Relaxed structures: V3SbRh12

In V3SbRh12, every Sb atom was replaced by Ti, Zr or Nb. Each began in the structure of V3SbRh12, and the atoms and the lattice relaxed within its symmetry.

TiV3Rh12 (Im-3m), relaxed in PBEsol (GPAW):
{"group": "Im-3m", "cell": {"a": 7.553}, "sites": [["Rh", "24h", 0, 0.2517, 0.2517], ["Ti", "2a", 0, 0, 0], ["V", "6b", 0, 0, 0.5]]}

ZrV3Rh12 (Im-3m), relaxed in PBEsol (GPAW):
{"group": "Im-3m", "cell": {"a": 7.609}, "sites": [["Rh", "24h", 0, 0.2548, 0.2548], ["V", "6b", 0, 0, 0.5], ["Zr", "2a", 0, 0, 0]]}

NbV3Rh12 (Im-3m), relaxed in PBEsol (GPAW):
{"group": "Im-3m", "cell": {"a": 7.578}, "sites": [["Nb", "2a", 0, 0, 0], ["Rh", "24h", 0, 0.2524, 0.2524], ["V", "6b", 0, 0, 0.5]]}

NbV3Rh12 (Im-3m), held on the lattice of V3SbRh12, relaxed in r2SCAN (VASP):
{"group": "Im-3m", "cell": {"a": 7.633}, "sites": [["Nb", "2a", 0, 0, 0], ["Rh", "24h", 0, 0.2525, 0.2525], ["V", "6b", 0, 0, 0.5]]}

NbV3Rh12 (Im-3m), held on the lattice of V3SbRh12, relaxed in PBEsol (GPAW):
{"group": "Im-3m", "cell": {"a": 7.608}, "sites": [["Nb", "2a", 0, 0, 0], ["Rh", "24h", 0, 0.2524, 0.2524], ["V", "6b", 0, 0, 0.5]]}
